Relaxed structures: Zn4P6N12O

In Zn4P6N12O, one Zn atom in 8 was replaced by Ga, In or Sb. All runs used one cell of 46 atoms, in which the atoms and the lattice relaxed.

Zn4P6N12O (I-43m), relaxed in r2SCAN+D3(BJ)-ATM:
{"group": "I-43m", "cell": {"a": 8.004}, "sites": [["N", "24g", 0.099, 0.3627, 0.6373], ["O", "2a", 0, 0, 0], ["P", "12d", 0, 0.25, 0.5], ["Zn", "8c", 0.1479, 0.1479, 0.1479]]}

Ga substituting for Zn in Zn4P6N12O (I-43m), 1 in 8, spin-polarized, relaxed in r2SCAN:
{"group": "R3m", "cell": {"a": 11.359, "c": 14.001}, "sites": [["Ga", "3a", 0, 0, 0.1562], ["N", "9b", 0.0254, 0.5127, 0.3757], ["N", "9b", 0.027, 0.5135, 0.8763], ["N", "9b", 0.1751, 0.0875, 0.2299], ["N", "9b", 0.1769, 0.0885, 0.7263], ["N", "18c", 0.0639, 0.3943, 0.5323], ["N", "18c", 0.0652, 0.3948, 0.0331], ["O", "3a", 0, 0, 0.5007], ["O", "3a", 0, 0, 0.9684], ["P", "18c", 0.0005, 0.2514, 0.2513], ["P", "18c", 0.0007, 0.2506, 0.7504], ["Zn", "3a", 0, 0, 0.6503], ["Zn", "9b", 0.1961, 0.0981, 0.9481], ["Zn", "9b", 0.1986, 0.0993, 0.4509]]}

Ga substituting for Zn in Zn4P6N12O (I-43m), 1 in 8, spin-polarized, relaxed in PBEsol:
{"group": "R3m", "cell": {"a": 11.356, "c": 13.965}, "sites": [["Ga", "3a", 0, 0, 0.1488], ["N", "9b", 0.0247, 0.5123, 0.3753], ["N", "9b", 0.0258, 0.5129, 0.8753], ["N", "9b", 0.1742, 0.0871, 0.2279], ["N", "9b", 0.1756, 0.0878, 0.7253], ["N", "18c", 0.0656, 0.3955, 0.533], ["N", "18c", 0.0665, 0.3961, 0.0336], ["O", "3a", 0, 0, 0.5005], ["O", "3a", 0, 0, 0.9832], ["P", "18c", 0.0004, 0.2509, 0.2509], ["P", "18c", 0.0004, 0.2503, 0.7503], ["Zn", "3a", 0, 0, 0.6494], ["Zn", "9b", 0.1968, 0.0984, 0.9492], ["Zn", "9b", 0.1981, 0.099, 0.4508]]}

Ga substituting for Zn in Zn4P6N12O (I-43m), 1 in 8, spin-polarized, relaxed in r2SCAN+D3(BJ)-ATM:
{"group": "R3m", "cell": {"a": 11.332, "c": 13.962}, "sites": [["Ga", "3a", 0, 0, 0.1548], ["N", "9b", 0.0252, 0.5126, 0.3756], ["N", "9b", 0.0266, 0.5133, 0.8762], ["N", "9b", 0.1748, 0.0874, 0.2295], ["N", "9b", 0.1766, 0.0883, 0.726], ["N", "18c", 0.0643, 0.3946, 0.5325], ["N", "18c", 0.0656, 0.3952, 0.0333], ["O", "3a", 0, 0, 0.5008], ["O", "3a", 0, 0, 0.9699], ["P", "18c", 0.0005, 0.2513, 0.2512], ["P", "18c", 0.0006, 0.2505, 0.7504], ["Zn", "3a", 0, 0, 0.6498], ["Zn", "9b", 0.1962, 0.0981, 0.9485], ["Zn", "9b", 0.198, 0.099, 0.451]]}

In substituting for Zn in Zn4P6N12O (I-43m), 1 in 8, spin-polarized, relaxed in r2SCAN:
{"group": "R3m", "cell": {"a": 11.387, "c": 14.039}, "sites": [["In", "3a", 0, 0, 0.1339], ["N", "9b", 0.0262, 0.5131, 0.3768], ["N", "9b", 0.0279, 0.5139, 0.8771], ["N", "9b", 0.1769, 0.0884, 0.7272], ["N", "9b", 0.1787, 0.0894, 0.2308], ["N", "18c", 0.0637, 0.393, 0.5326], ["N", "18c", 0.0645, 0.3941, 0.0336], ["O", "3a", 0, 0, 0.5013], ["O", "3a", 0, 0, 0.9674], ["P", "18c", 0.0001, 0.2512, 0.2521], ["P", "18c", 0.0004, 0.2504, 0.7511], ["Zn", "3a", 0, 0, 0.6509], ["Zn", "9b", 0.1994, 0.0997, 0.4513], ["Zn", "9b", 0.2008, 0.1004, 0.9467]]}

In substituting for Zn in Zn4P6N12O (I-43m), 1 in 8, spin-polarized, relaxed in PBEsol:
{"group": "R3m", "cell": {"a": 11.387, "c": 14.034}, "sites": [["In", "3a", 0, 0, 0.1331], ["N", "9b", 0.025, 0.5125, 0.3764], ["N", "9b", 0.0267, 0.5133, 0.8765], ["N", "9b", 0.1759, 0.0879, 0.7263], ["N", "9b", 0.1779, 0.0889, 0.2301], ["N", "18c", 0.0649, 0.3938, 0.5331], ["N", "18c", 0.0656, 0.395, 0.0341], ["O", "3a", 0, 0, 0.5013], ["O", "3a", 0, 0, 0.9699], ["P", "18c", 0.0001, 0.2512, 0.252], ["P", "18c", 0.0003, 0.2503, 0.7511], ["Zn", "3a", 0, 0, 0.6506], ["Zn", "9b", 0.1991, 0.0996, 0.4513], ["Zn", "9b", 0.2011, 0.1005, 0.9471]]}

In substituting for Zn in Zn4P6N12O (I-43m), 1 in 8, spin-polarized, relaxed in r2SCAN+D3(BJ)-ATM:
{"group": "R3m", "cell": {"a": 11.361, "c": 14.005}, "sites": [["In", "3a", 0, 0, 0.1334], ["N", "9b", 0.0259, 0.5129, 0.3768], ["N", "9b", 0.0274, 0.5137, 0.877], ["N", "9b", 0.1766, 0.0883, 0.7269], ["N", "9b", 0.1783, 0.0892, 0.2306], ["N", "18c", 0.064, 0.3932, 0.5327], ["N", "18c", 0.0649, 0.3944, 0.0338], ["O", "3a", 0, 0, 0.5014], ["O", "3a", 0, 0, 0.9668], ["P", "18c", 0.0001, 0.2512, 0.2521], ["P", "18c", 0.0003, 0.2503, 0.7512], ["Zn", "3a", 0, 0, 0.6505], ["Zn", "9b", 0.1988, 0.0994, 0.4515], ["Zn", "9b", 0.2007, 0.1003, 0.947]]}

Sb substituting for Zn in Zn4P6N12O (I-43m), 1 in 8, spin-polarized, relaxed in r2SCAN:
{"group": "R3m", "cell": {"a": 11.369, "c": 14.096}, "sites": [["N", "9b", 0.0251, 0.5125, 0.3766], ["N", "9b", 0.0269, 0.5135, 0.8785], ["N", "9b", 0.175, 0.0875, 0.2338], ["N", "9b", 0.1776, 0.0888, 0.7279], ["N", "18c", 0.0624, 0.3934, 0.5326], ["N", "18c", 0.0649, 0.3939, 0.0342], ["O", "3a", 0, 0, 0.5025], ["O", "3a", 0, 0, 0.9476], ["P", "18c", 0.0004, 0.2511, 0.2532], ["P", "18c", 0.001, 0.2511, 0.7515], ["Sb", "3a", 0, 0, 0.1276], ["Zn", "3a", 0, 0, 0.6526], ["Zn", "9b", 0.1989, 0.0995, 0.9445], ["Zn", "9b", 0.1992, 0.0996, 0.4521]]}

Sb substituting for Zn in Zn4P6N12O (I-43m), 1 in 8, spin-polarized, relaxed in PBEsol:
{"group": "R3m", "cell": {"a": 11.369, "c": 14.09}, "sites": [["N", "9b", 0.0237, 0.5118, 0.3763], ["N", "9b", 0.0262, 0.5131, 0.8777], ["N", "9b", 0.1744, 0.0872, 0.233], ["N", "9b", 0.1764, 0.0882, 0.7271], ["N", "18c", 0.0637, 0.3943, 0.5332], ["N", "18c", 0.066, 0.3949, 0.0347], ["O", "3a", 0, 0, 0.5024], ["O", "3a", 0, 0, 0.9502], ["P", "18c", 0.0003, 0.2509, 0.2531], ["P", "18c", 0.0009, 0.251, 0.7515], ["Sb", "3a", 0, 0, 0.1258], ["Zn", "3a", 0, 0, 0.6521], ["Zn", "9b", 0.1989, 0.0995, 0.4521], ["Zn", "9b", 0.1997, 0.0998, 0.945]]}

Sb substituting for Zn in Zn4P6N12O (I-43m), 1 in 8, spin-polarized, relaxed in r2SCAN+D3(BJ)-ATM:
{"group": "R3m", "cell": {"a": 11.342, "c": 14.058}, "sites": [["N", "9b", 0.0247, 0.5123, 0.3765], ["N", "9b", 0.0266, 0.5133, 0.8784], ["N", "9b", 0.1746, 0.0873, 0.2335], ["N", "9b", 0.1773, 0.0887, 0.7276], ["N", "18c", 0.0627, 0.3936, 0.5328], ["N", "18c", 0.0653, 0.3942, 0.0344], ["O", "3a", 0, 0, 0.5025], ["O", "3a", 0, 0, 0.9468], ["P", "18c", 0.0004, 0.2511, 0.2532], ["P", "18c", 0.0009, 0.2511, 0.7516], ["Sb", "3a", 0, 0, 0.127], ["Zn", "3a", 0, 0, 0.6521], ["Zn", "9b", 0.1985, 0.0993, 0.4523], ["Zn", "9b", 0.1988, 0.0994, 0.9449]]}
